Relaxed structures: HfTi2Cr2N5

Biaxial strain was applied to HfTi2Cr2N5 in the (10-10) plane. Positive strain is tensile. The atoms and the rest of the lattice relaxed, so that the only stress is the imposed one.

HfTi2Cr2N5 (R3m), -1.2% biaxial strain in the (10-10) plane, spin-polarized, relaxed in r2SCAN:
{"group": "Cm", "cell": {"a": 5.306, "b": 3.006, "c": 12.074, "beta": 98.26}, "sites": [["Cr", "2a", 0.0954, 0.5, 0.788], ["Cr", "2a", 0.302, 0.5, 0.4056], ["Hf", "2a", 0.4997, 0.5, 0.9989], ["N", "2a", 0.1035, 0, 0.3098], ["N", "2a", 0.2038, 0.5, 0.1086], ["N", "2a", 0.2949, 0, 0.887], ["N", "2a", 0.3987, 0.5, 0.6978], ["N", "2a", 0.4996, 0, 0.4986], ["Ti", "2a", 0.1989, 0, 0.5979], ["Ti", "2a", 0.4035, 0, 0.2076]]}

HfTi2Cr2N5 (R3m), -1.2% biaxial strain in the (10-10) plane, spin-polarized, relaxed in PBEsol:
{"group": "Cm", "cell": {"a": 5.288, "b": 2.991, "c": 11.784, "beta": 98.35}, "sites": [["Cr", "2a", 0.0949, 0.5, 0.7875], ["Cr", "2a", 0.3024, 0.5, 0.4034], ["Hf", "2a", 0.499, 0.5, 0.9951], ["N", "2a", 0.1047, 0, 0.3125], ["N", "2a", 0.2039, 0.5, 0.1092], ["N", "2a", 0.2939, 0, 0.8839], ["N", "2a", 0.3985, 0.5, 0.6979], ["N", "2a", 0.4996, 0, 0.498], ["Ti", "2a", 0.199, 0, 0.5987], ["Ti", "2a", 0.4042, 0, 0.2136]]}

HfTi2Cr2N5 (R3m), -2.4% biaxial strain in the (10-10) plane, spin-polarized, relaxed in r2SCAN:
{"group": "Cm", "cell": {"a": 5.346, "b": 2.969, "c": 11.926, "beta": 98.21}, "sites": [["Cr", "2a", 0.0948, 0.5, 0.7878], ["Cr", "2a", 0.3022, 0.5, 0.4058], ["Hf", "2a", 0.4999, 0.5, 0.9987], ["N", "2a", 0.1039, 0, 0.3102], ["N", "2a", 0.2048, 0.5, 0.1089], ["N", "2a", 0.2939, 0, 0.8865], ["N", "2a", 0.398, 0.5, 0.6977], ["N", "2a", 0.4997, 0, 0.4985], ["Ti", "2a", 0.1986, 0, 0.5979], ["Ti", "2a", 0.4042, 0, 0.2081]]}

HfTi2Cr2N5 (R3m), -2.4% biaxial strain in the (10-10) plane, spin-polarized, relaxed in PBEsol:
{"group": "Cm", "cell": {"a": 5.335, "b": 2.955, "c": 11.637, "beta": 98.23}, "sites": [["Cr", "2a", 0.094, 0.5, 0.7881], ["Cr", "2a", 0.3034, 0.5, 0.403], ["Hf", "2a", 0.4998, 0.5, 0.9945], ["N", "2a", 0.1051, 0, 0.3129], ["N", "2a", 0.2048, 0.5, 0.1093], ["N", "2a", 0.2931, 0, 0.8833], ["N", "2a", 0.3977, 0.5, 0.6977], ["N", "2a", 0.4999, 0, 0.4978], ["Ti", "2a", 0.1986, 0, 0.5986], ["Ti", "2a", 0.4035, 0, 0.2148]]}

HfTi2Cr2N5 (R3m), -3.6% biaxial strain in the (10-10) plane, spin-polarized, relaxed in r2SCAN:
{"group": "Cm", "cell": {"a": 5.39, "b": 2.933, "c": 11.777, "beta": 98.15}, "sites": [["Cr", "2a", 0.0941, 0.5, 0.7876], ["Cr", "2a", 0.3026, 0.5, 0.4059], ["Hf", "2a", 0.0002, 0, 0.9984], ["N", "2a", 0.1045, 0, 0.3104], ["N", "2a", 0.2059, 0.5, 0.1091], ["N", "2a", 0.2929, 0, 0.886], ["N", "2a", 0.3972, 0.5, 0.6976], ["N", "2a", 0.4999, 0, 0.4984], ["Ti", "2a", 0.1981, 0, 0.598], ["Ti", "2a", 0.4046, 0, 0.2087]]}

HfTi2Cr2N5 (R3m), -3.6% biaxial strain in the (10-10) plane, spin-polarized, relaxed in PBEsol:
{"group": "Cm", "cell": {"a": 5.384, "b": 2.918, "c": 11.49, "beta": 98.13}, "sites": [["Cr", "2a", 0.0931, 0.5, 0.7887], ["Cr", "2a", 0.305, 0.5, 0.4028], ["Hf", "2a", 0.0007, 0, 0.994], ["N", "2a", 0, 0.5, 0.4977], ["N", "2a", 0.1057, 0, 0.3131], ["N", "2a", 0.2059, 0.5, 0.1094], ["N", "2a", 0.2922, 0, 0.8827], ["N", "2a", 0.3967, 0.5, 0.6975], ["Ti", "2a", 0.198, 0, 0.5984], ["Ti", "2a", 0.4027, 0, 0.2157]]}

HfTi2Cr2N5 (R3m), -3.6% biaxial strain in the (10-10) plane, other dimensions held, spin-polarized, relaxed in r2SCAN:
{"group": "Cm", "cell": {"a": 5.269, "b": 2.933, "c": 11.79, "beta": 98.57}, "sites": [["Cr", "2a", 0.1978, 0, 0.5942], ["Cr", "2a", 0.4052, 0, 0.2122], ["Hf", "2a", 0.0004, 0, 0.0018], ["N", "2a", 0.0004, 0.5, 0.5016], ["N", "2a", 0.1023, 0, 0.3028], ["N", "2a", 0.2066, 0.5, 0.1148], ["N", "2a", 0.2948, 0, 0.8903], ["N", "2a", 0.3958, 0.5, 0.6893], ["Ti", "2a", 0.0952, 0.5, 0.791], ["Ti", "2a", 0.3016, 0.5, 0.4022]]}

HfTi2Cr2N5 (R3m), -3.6% biaxial strain in the (10-10) plane, other dimensions held, spin-polarized, relaxed in PBEsol:
{"group": "Cm", "cell": {"a": 5.243, "b": 2.918, "c": 11.509, "beta": 98.73}, "sites": [["Cr", "2a", 0.1969, 0, 0.597], ["Cr", "2a", 0.4055, 0, 0.2111], ["Hf", "2a", 0.0007, 0, 0.0058], ["N", "2a", 0.0004, 0.5, 0.5024], ["N", "2a", 0.1024, 0, 0.3027], ["N", "2a", 0.2075, 0.5, 0.1182], ["N", "2a", 0.2948, 0, 0.8899], ["N", "2a", 0.3947, 0.5, 0.6866], ["Ti", "2a", 0.0956, 0.5, 0.7846], ["Ti", "2a", 0.3015, 0.5, 0.4017]]}
